Crystal record: K2N2O3S3 (Pm)

K2N2O3S3 was derived from Cs2N2O3S3 (Pm; itself made from CsNO3 by substitution) by replacing Cs by K.

Method
PBEsol: plane-wave DFT (VASP), gave the structure
HSE06@PBE: hybrid DFT (GPAW), at the PBEsol geometry
SCAN: meta-GGA DFT (VASP), at the PBEsol geometry

Computing times, on virtual CPUs of a shared server
Method | k-points | One run
PBEsol (VASP) | 5×4×4 | not given
SCAN (VASP) | 5×4×4 | not given
HSE06@PBE (GPAW) | 3×3×2 | 98 s on 4 CPUs
One run is the wall time to compute the 10-atom cell from scratch, at fixed geometry with those k-points, plus any analysis of its bands, orbitals and charges, which differs between methods.

A machine-learned potential finds that this structure, once disturbed, distorts and gains at least 16 meV per atom. The formation energy's elemental references include the S8 molecule.

Structure
The crystal is monoclinic, Pm (No. 6), with a = 5.449 Å, b = 5.958 Å, c = 6.322 Å, β = 98.0°. Its sites are N 1a (0.960, 0, 0.984), 1b (0.018, 1/2, 0.470); O 1a (0.075, 0, 0.825), 1a (0.727, 0, 0.959), 1b (0.919, 1/2, 0.279); S 1b (0.845, 1/2, 0.672), 1b (0.336, 1/2, 0.533), 1a (0.120, 0, 0.235); K 1b (0.340, 1/2, 0.037), 1a (0.660, 0, 0.505).

Properties
Property | Method and value
Band gap (eV) | PBEsol gives 1.11, HSE06@PBE gives 2.09, SCAN gives 1.32
Formation energy (eV/atom) | PBEsol gives −0.527
Volume per atom (Å³) | PBEsol gives 20.32
Harmonic-mean electron mass (m_e) | PBEsol gives 1.124

In PBEsol the gap is indirect; the valence edge is mainly S p; the conduction edge is mainly N p and O p. Local-orbital revPBE in the program SIESTA disagrees on the volume per atom, giving 23.26 Å³. The machine-learned potential MACE-MPA-0 has no result, as it relaxes the parent to another structure.